Triclinic ZnScAlSe3Te from first principles

This crystal was built from ZnGaAlSe3Te (P1) by replacing Ga by Sc.

Method
Our DFT code relaxed the cell in r2SCAN, with our DFT code's soft PAW datasets, plane waves to 500 eV, Gaussian smearing of 0.02 eV. That geometry also served for G0W0@r2SCAN (VASP). A copy was also relaxed with PBEsol (our DFT code).

Computing times, on virtual CPUs of a shared AMD EPYC server
Method | k-points | One run
r2SCAN (our DFT code) | 5×5×4 | 98 s on 1 CPU
PBEsol (our DFT code) | 5×5×4 | 70 s on 1 CPU
SCAN (VASP) | 5×5×4 | not given
r2SCAN0 (VASP) | 3×3×3 | not given
HSE06 (VASP) | 3×3×3 | not given
G0W0@r2SCAN (VASP) | 3×3×3 | not given
evGW@r2SCAN (VASP) | 2×2×2 | not given
One run is the wall time to compute the 7-atom cell from scratch, at fixed geometry with those k-points, plus any analysis of its bands, orbitals and charges, which differs between methods.

The G0W0@r2SCAN k-mesh misses a band edge, which was reached by a step of 0.34 eV along the r2SCAN bands. Spin-orbit coupling is left out of the properties listed below, though the crystal holds Te.

Properties
Band gap (eV): r2SCAN gives 1.53, G0W0@r2SCAN gives 2.64, PBEsol gives 1.11
Formation energy (eV/atom): r2SCAN gives −1.072, PBEsol gives −0.851
Volume per atom (Å³): r2SCAN gives 27.79, PBEsol gives 26.71
Mean static permittivity: r2SCAN gives 9.5, PBEsol gives 10.8

In r2SCAN the gap is indirect; the valence edge is mainly Te p and Se p; the conduction edge is mainly Sc d. evGW@r2SCAN tends to overestimate gaps. The self-consistent evGW@r2SCAN in the program VASP gives a band gap of 3.13 eV. TM in the program VASP has no result, as its relaxation didn't settle in 14 steps.

Stability
At 0 K, r2SCAN finds no imaginary vibration at the zone centre.

Structure
The crystal is triclinic (P1). Its primitive cell in POSCAR format:
ZnScAlSe3Te
1.0
5.6857 -0.0074 -0.0217
-0.1251 5.6693 -0.0248
-2.7513 -2.7574 6.0574
Al Zn Sc Se Te
1 1 1 3 1
Direct
0.4856 0.5191 0.0026
0.9985 0.0053 0.0007
0.2135 0.7272 0.4808
0.1179 0.6271 0.7675
0.3809 0.3722 0.2399
0.8447 0.8844 0.2392
0.626 0.1528 0.7356